Sc3Au2Cu (P-3m1)

The starting structure is a calculated one from the Alexandria database (agm005713341).

The geometry is from r2SCAN (VASP, 500 eV cutoff) under symmetry constraints. Single-point runs followed with TM (VASP). Values from PBEsol (VASP) and the machine-learned potential PET-OMAD-S follow a separate relaxation.

Computing times, on virtual CPUs of a shared Intel Xeon server
Method | k-points | One run
r2SCAN (VASP) | 7×7×3 | not given
r2SCAN (GPAW) | 7×7×3 | 28 min on 8 CPUs
PBEsol (VASP) | 7×7×3 | not given
rSCAN (GPAW) | 7×7×3 | 24 min on 8 CPUs
TM (VASP) | 7×7×3 | not given
HSE06 (VASP) | 8×8×4 | not given
HSE12s (VASP) | 8×8×4 | not given
PET-OMAD-S | n/a | under 1 s on 1 CPU
One run is the wall time to compute the 12-atom cell from scratch, at fixed geometry with those k-points, plus any analysis of its bands, orbitals and charges, which differs between methods. HSE06 (VASP) takes its exact exchange from every second k-point along each axis.

TM is Tao and Mo's meta-GGA, which comes from an expansion of the density matrix. The density of states is a broadened average over interpolated bands, and can be 20% or more from the value at the Fermi level itself. The k-mesh alone can make changes of about 3% in the density of states, so its trend here is hardly resolved.

The crystal is trigonal (P-3m1). Its primitive cell in extended XYZ format, in Å:
12
Lattice="4.7207 0 0 -2.3603 4.0882 0 0 0 11.6361" pbc="T T T"
Sc 0 0 2.864
Sc 0 0 8.773
Sc 0 2.725 0.934
Sc 2.36 1.363 10.702
Sc 0 2.725 6.816
Sc 2.36 1.363 4.82
Cu 0 2.725 9.655
Cu 2.36 1.363 1.981
Au 0 0 0
Au 0 0 5.818
Au 0 2.725 3.736
Au 2.36 1.363 7.9

Property | r2SCAN | PBEsol | PET-OMAD-S | TM
Formation energy (eV/atom) | −0.685 | −0.640 | −0.647 | n/a
Bulk modulus (GPa) | n/a | n/a | 103 | n/a
Density of states within 0.4 eV of E_F (states/eV per atom) | 0.69 | 0.84 | n/a | 0.81

At 0 K, PBEsol finds no imaginary vibration at the zone centre, though PET-OMAD-S finds a vibration that is very soft or unstable.